Crystal record: Ba2Ni3O8 (C2/m)

This crystal was built from Ca2Ni3O8 (C2/m) by replacing Ca by Mg, then replacing Mg by Ba.

VASP relaxed the cell in HSE06, with PBE PAW potentials (O, Ni, Ba_sv_GW), a 520 eV cutoff, Gaussian smearing of 0.02 eV, 25% exact exchange screened at 0.2 1/Å, and energies, forces and stresses corrected to twice the k-points along each axis by r2SCAN's change. That geometry also served for the hybrid B3PW91 (VASP). A copy was also relaxed with r2SCAN (VASP) and the machine-learned potential PET-OMat-S+D3(BJ).

Computing times, on virtual CPUs of a shared AMD EPYC server
Method | k-points | One run
HSE06 (VASP) | 3×3×3 | 17 min on 16 CPUs
r2SCAN (VASP) | 6×6×6 | 4 min on 16 CPUs
B3PW91 (VASP) | 3×3×3 | 11 min on 16 CPUs
PET-OMat-S+D3(BJ) | n/a | under 1 s on 1 CPU
One run is the wall time to compute the 13-atom cell from scratch, at fixed geometry with those k-points, plus any analysis of its bands, orbitals and charges, which differs between methods. Semilocal runs correct the energies, forces and stresses of HSE06 (VASP) for a coarse k-mesh, and a single run's time leaves them out.

A machine-learned potential finds that this structure, once disturbed, distorts and gains at least 21 meV per atom. The B3PW91 k-mesh misses a band edge, which was reached by a step of 0.19 eV along the r2SCAN bands. The properties listed below are for a state with no moment on Ni. B3PW91 is Becke's global hybrid of three parameters, with PW91 correlation. The HSE06 k-mesh is coarse, which can put its gap about 0.05 eV off.

Monoclinic, C2/m (No. 12), with a = 12.235 Å, b = 5.824 Å, c = 4.999 Å, β = 109.0°
O 4i (0.0830, 0, 0.392), 4i (0.4110, 0, 0.529), 8j (0.4157, 0.280, 0.120)
Ba 4i (0.7195, 0, 0.181)
Ni 2a (0, 0, 0), 4h (0, 0.250, 1/2)

Ba has 6 O at 2.46 to 2.82 Å; Ni has 6 O at 1.85 to 1.95 Å.

At 0 K, PET-OMat-S+D3(BJ) finds it unstable, with imaginary vibration at the zone centre (down to 243i cm⁻¹).

Property | Method and value
Band gap (eV) | HSE06 gives 2.21, r2SCAN gives 0.78, B3PW91 gives 2.47
Formation energy (eV/atom) | HSE06 gives −1.385, r2SCAN gives −1.582
Volume per atom (Å³) | HSE06 gives 12.96, r2SCAN gives 13.10, PET-OMat-S+D3(BJ) gives 13.46
Harmonic-mean electron mass (m_e) | r2SCAN gives 2.020

In HSE06 the gap is indirect.